Computed properties of IrPS3Se (C2/m)

The starting structure is a calculated one from the Open Quantum Materials Database.

How was it computed?
We optimised the atoms and lattice with plane-wave HSE06+D3 in VASP, keeping the symmetry. We then ran r2SCAN+D3(BJ)-ATM+SOC (our DFT code) on the result. For comparison we relaxed it with r2SCAN+D3(BJ) (our DFT code).

Computing times, on virtual CPUs of a shared Intel Xeon server
Method | k-points | One run
HSE06+D3 (VASP) | 3×3×3 | not given
r2SCAN+D3(BJ) (our DFT code) | 4×4×4 | 1.7 min on 1 CPU
r2SCAN+D3(BJ)-ATM+SOC (our DFT code) | 4×4×4 | 98 s on 2 CPUs
TASK (VASP) | 4×4×4 | not given
HISS+SOC (our DFT code) | 2×2×2 | 3.7 min on 2 CPUs
One run is the wall time to compute the 12-atom cell from scratch, at fixed geometry with those k-points, plus any analysis of its bands, orbitals and charges, which differs between methods. Semilocal runs correct the energies, forces and stresses of HSE06+D3 (VASP) for a coarse k-mesh, and a single run's time leaves them out.

The formation energy's elemental references include orthorhombic P and the S8 molecule. HSE06+D3 (VASP): In tests on layered crystals, this functional mostly had a layer's own lattice within 1%, but put the layers 2 to 3% too far apart. The HSE06+D3 k-mesh is coarse, which can put its gap about 0.05 eV off.

What does the calculation predict?
Property | Method and value
Band gap (eV) | HSE06+D3 gives 2.46, r2SCAN+D3(BJ) gives 1.55, r2SCAN+D3(BJ)-ATM+SOC gives 1.63
Formation energy (eV/atom) | r2SCAN+D3(BJ) gives −0.417
Volume per atom (Å³) | HSE06+D3 gives 21.08, r2SCAN+D3(BJ) gives 20.68
Harmonic-mean hole mass (m_e) | r2SCAN+D3(BJ) gives 1.01, r2SCAN+D3(BJ)-ATM+SOC gives 1.23

In HSE06+D3 the gap is indirect.

What is known of its stability?
At 0 K, rVV10 in our DFT code finds no imaginary vibration at the zone centre.

Where are the atoms?
The crystal is monoclinic (C2/m). Its primitive cell in extended XYZ format, in Å:
12
Lattice="5.6639 -3.7032 0.062 5.6639 3.7032 0.062 -0.4604 0 6.0264" pbc="T T T"
P 1.919 0 5.176
P 8.949 0 0.974
S 1.242 0 0.94
S 9.625 0 5.211
S 6.931 -1.968 4.451
S 3.937 1.968 1.7
S 3.937 -1.968 1.7
S 6.931 1.968 4.451
Se 4.15 0 4.882
Se 6.718 0 1.269
Ir 5.664 -1.908 0.062
Ir 5.664 1.908 0.062